Relaxed structures: Ge

Films of Ge were cut with (0001), (10-10), (11-20) or (10-11) faces. Hydrogen caps every broken bond. The in-plane lattice was held at the bulk's, and all atoms relaxed.

The (11-20) surface of Ge (P63/mmc), 12.0 Å film, hydrogen-capped, relaxed in PBEsol (GPAW):
32
Lattice="6.6052 0 0 0 6.9407 0 0 0 25.5359" pbc="T T F"
H 3.385 1.88 6.526
H 6.523 1.88 6.526
H 0.083 5.06 6.526
H 3.22 5.06 6.526
Ge 0.428 1.141 7.808
Ge 2.875 1.141 7.808
Ge 3.731 5.8 7.808
Ge 6.177 5.8 7.808
Ge 3.72 2.317 9.775
Ge 6.188 2.317 9.775
Ge 0.417 4.623 9.775
Ge 2.885 4.623 9.775
Ge 0.415 1.157 11.768
Ge 2.887 1.157 11.768
Ge 3.718 5.784 11.768
Ge 6.19 5.784 11.768
Ge 3.718 2.314 13.768
Ge 6.19 2.314 13.768
Ge 0.415 4.627 13.768
Ge 2.887 4.627 13.768
Ge 0.417 1.153 15.761
Ge 2.885 1.153 15.761
Ge 3.72 5.788 15.761
Ge 6.188 5.788 15.761
Ge 3.731 2.33 17.728
Ge 6.177 2.33 17.728
Ge 0.428 4.611 17.728
Ge 2.875 4.611 17.728
H 0.083 1.59 19.01
H 3.22 1.59 19.01
H 3.385 5.351 19.01
H 6.523 5.351 19.01

The (10-11) surface of Ge (P63/mmc), 10.7 Å film, hydrogen-capped, relaxed in PBEsol (GPAW):
20
Lattice="4.0072 0 0 -2.0036 7.4613 0 0 0 25.7098" pbc="T T F"
H 0 7.309 6.482
H 2.004 2.327 6.903
Ge 2.004 0.932 7.601
H 0 4.486 7.966
Ge 0 0.719 8.969
Ge 0 4.718 9.517
Ge 2.004 5.993 10.107
Ge 0 2.52 10.629
Ge 2.004 2.319 12.031
Ge 2.004 6.325 12.534
Ge 2.004 0.129 13.176
Ge 2.004 4.135 13.679
Ge 0 3.935 15.081
Ge 2.004 0.461 15.603
Ge 0 1.736 16.193
Ge 0 5.735 16.741
H 0 1.968 17.744
Ge 2.004 5.522 18.109
H 2.004 4.127 18.806
H 2.004 6.607 19.228
